LuGa3 (I4/mmm)

LuGa3 was derived from YSi3 (I4/mmm) by replacing Si by Ga, then replacing Y by Lu.

r2SCAN: meta-GGA DFT (our DFT code), gave the structure
HSE06: hybrid DFT (our DFT code), at the r2SCAN geometry
PET-OMat-S: machine-learned potential, relaxed for itself

Computing times, on virtual CPUs of a shared AMD EPYC server
Method | k-points | One run
r2SCAN (our DFT code) | 6×6×6 | 1.9 min on 1 CPU
r2SCAN (VASP) | 6×6×6 | not given
r2SCAN+SOC (our DFT code) | 6×6×6 | 93 s on 4 CPUs
r2SCAN-L (VASP) | 6×6×6 | not given
HSE06 (our DFT code) | 6×6×6 | 70 s on 16 CPUs
PET-OMat-S | n/a | under 1 s on 1 CPU
One run is the wall time to compute the 16-atom cell from scratch, at fixed geometry with those k-points, plus any analysis of its bands, orbitals and charges, which differs between methods.

HSE06 tends to make a metal's bands too wide and its moments too large, so a GGA is often nearer to measurement. The density of states is a broadened average over interpolated bands, and can be 20% or more from the value at the Fermi level itself.

Method | Formation energy (eV/atom) | Volume per atom (Å³) | Bulk modulus (GPa) | Density of states within 0.4 eV of E_F (states/eV per atom)
r2SCAN | −0.458 | 18.58 | n/a | 0.44
HSE06 | n/a | n/a | n/a | 0.39
PET-OMat-S | −0.439 | 19.23 | 66 | n/a

It has no band gap in r2SCAN, and the states at the Fermi level are mainly Ga p and Lu d. It has none in HSE06 either.

A sample of this composition has been made, with a cell that fits Pm-3m (Svanidze and Morosan, 2012).

At 0 K, PET-OMat-S finds no imaginary vibration at the zone centre.

data_LuGa3
_symmetry_space_group_name_H-M 'I4/mmm'
_symmetry_Int_Tables_number 139
_cell_length_a 7.307
_cell_length_b 7.307
_cell_length_c 11.136
_cell_angle_alpha 90
_cell_angle_beta 90
_cell_angle_gamma 90
loop_
_atom_site_label
_atom_site_fract_x
_atom_site_fract_y
_atom_site_fract_z
Ga1 0 0.3195 0
Ga2 0.1866 0.1866 0.3679
Lu1 0 0.5 0.25
Lu2 0 0 0.1668